Relaxed structures: MnPdS2

In MnPdS2, every Pd atom was replaced by Ni, Cu or Pt. Each began in the structure of MnPdS2, and the atoms and the lattice relaxed within its symmetry.

MnNiS2 (R-3m), spin-polarized, unstable to distortion according to a learned potential, relaxed in PBEsol (VASP) (doubtful):
{"group": "R-3m", "cell": {"a": 3.091, "c": 20.888}, "sites": [["Mn", "3a", 0, 0, 0], ["Ni", "3b", 0, 0, 0.5], ["S", "6c", 0, 0, 0.3997]]}

MnCuS2 (R-3m), spin-polarized, unstable to distortion according to a learned potential, relaxed in r2SCAN (VASP) (doubtful):
{"group": "R-3m", "cell": {"a": 3.595, "c": 20.571}, "sites": [["Cu", "3b", 0, 0, 0.5], ["Mn", "3a", 0, 0, 0], ["S", "6c", 0, 0, 0.3971]]}

MnPtS2 (R-3m), spin-polarized, relaxed in r2SCAN (VASP) (doubtful):
{"group": "R-3m", "cell": {"a": 3.346, "c": 21.565}, "sites": [["Mn", "3a", 0, 0, 0], ["Pt", "3b", 0, 0, 0.5], ["S", "6c", 0, 0, 0.396]]}

MnCuS2 (R-3m), held on the lattice of MnPdS2, spin-polarized, relaxed in PBEsol (VASP) (doubtful):
{"group": "R-3m", "cell": {"a": 3.108, "c": 21.772}, "sites": [["Cu", "3b", 0, 0, 0.5], ["Mn", "3a", 0, 0, 0], ["S", "6c", 0, 0, 0.3978]]}

MnCuS2 (R-3m), held on the lattice of MnPdS2, spin-polarized, relaxed in r2SCAN (VASP) (doubtful):
{"group": "R-3m", "cell": {"a": 3.367, "c": 21.631}, "sites": [["Cu", "3b", 0, 0, 0.5], ["Mn", "3a", 0, 0, 0], ["S", "6c", 0, 0, 0.3998]]}
